Relaxed structures: Cu5Sn

One point defect at a time was put into Cu5Sn: Cu vacancy (16-fold site); Cu vacancy (6-fold site). The perfect cell has 24 atoms. Its lattice was held, and the atoms relaxed.

Cu5Sn (F-43m), relaxed in r2SCAN:
{"group": "F-43m", "cell": {"a": 6.847}, "sites": [["Cu", "4a", 0, 0, 0], ["Cu", "16e", 0.1256, 0.1256, 0.6256], ["Sn", "4c", 0.25, 0.25, 0.25]]}

Cu5Sn (F-43m), relaxed in PBEsol:
{"group": "F-43m", "cell": {"a": 6.819}, "sites": [["Cu", "4a", 0, 0, 0], ["Cu", "16e", 0.1256, 0.1256, 0.6256], ["Sn", "4c", 0.25, 0.25, 0.25]]}

Cu5Sn (F-43m), relaxed in r2SCAN+D3(BJ)-ATM:
{"group": "F-43m", "cell": {"a": 6.818}, "sites": [["Cu", "4a", 0, 0, 0], ["Cu", "16e", 0.1256, 0.1256, 0.6256], ["Sn", "4c", 0.25, 0.25, 0.25]]}

A neutral Cu vacancy (16-fold site) in Cu5Sn (F-43m), 24-atom cell, relaxed in r2SCAN:
{"group": "P-43m", "cell": {"a": 6.847}, "sites": [["Cu", "3c", 0, 0.5, 0.5], ["Cu", "4e", 0.3752, 0.3752, 0.6248], ["Cu", "12i", 0.1273, 0.1273, 0.6226], ["Sn", "4e", 0.2448, 0.2448, 0.2448]]}

A neutral Cu vacancy (16-fold site) in Cu5Sn (F-43m), 24-atom cell, relaxed in PBEsol:
{"group": "P-43m", "cell": {"a": 6.819}, "sites": [["Cu", "3c", 0, 0.5, 0.5], ["Cu", "4e", 0.3752, 0.3752, 0.6248], ["Cu", "12i", 0.1274, 0.1274, 0.6225], ["Sn", "4e", 0.2444, 0.2444, 0.2444]]}

A neutral Cu vacancy (16-fold site) in Cu5Sn (F-43m), 24-atom cell, relaxed in r2SCAN+D3(BJ)-ATM:
{"group": "P-43m", "cell": {"a": 6.818}, "sites": [["Cu", "3c", 0, 0.5, 0.5], ["Cu", "4e", 0.3752, 0.3752, 0.6248], ["Cu", "12i", 0.1272, 0.1272, 0.6229], ["Sn", "4e", 0.2447, 0.2447, 0.2447]]}

A neutral Cu vacancy (6-fold site) in Cu5Sn (F-43m), 24-atom cell, relaxed in r2SCAN:
{"group": "R3m", "cell": {"a": 9.684, "c": 11.86}, "sites": [["Cu", "3a", 0, 0, 0.9855], ["Cu", "9b", 0.0119, 0.5059, 0.0044], ["Cu", "9b", 0.0823, 0.1647, 0.7838], ["Cu", "9b", 0.1665, 0.0832, 0.4718], ["Cu", "9b", 0.1699, 0.3397, 0.9587], ["Cu", "18c", 0.0008, 0.2508, 0.1227], ["Sn", "3a", 0, 0, 0.2482], ["Sn", "9b", 0.1672, 0.3344, 0.5828]]}

A neutral Cu vacancy (6-fold site) in Cu5Sn (F-43m), 24-atom cell, relaxed in PBEsol:
{"group": "R3m", "cell": {"a": 9.644, "c": 11.811}, "sites": [["Cu", "3a", 0, 0, 0.9879], ["Cu", "9b", 0.0099, 0.505, 0.0037], ["Cu", "9b", 0.0823, 0.1647, 0.7817], ["Cu", "9b", 0.1666, 0.0833, 0.4722], ["Cu", "9b", 0.169, 0.3379, 0.9588], ["Cu", "18c", 0.0007, 0.2506, 0.1233], ["Sn", "3a", 0, 0, 0.2511], ["Sn", "9b", 0.1676, 0.3353, 0.5822]]}

A neutral Cu vacancy (6-fold site) in Cu5Sn (F-43m), 24-atom cell, relaxed in r2SCAN+D3(BJ)-ATM:
{"group": "R3m", "cell": {"a": 9.642, "c": 11.809}, "sites": [["Cu", "3a", 0, 0, 0.9873], ["Cu", "9b", 0.01, 0.505, 0.0038], ["Cu", "9b", 0.0824, 0.1647, 0.7821], ["Cu", "9b", 0.1665, 0.0833, 0.4723], ["Cu", "9b", 0.1692, 0.3384, 0.9589], ["Cu", "18c", 0.0008, 0.2506, 0.1232], ["Sn", "3a", 0, 0, 0.25], ["Sn", "9b", 0.1678, 0.3356, 0.5822]]}
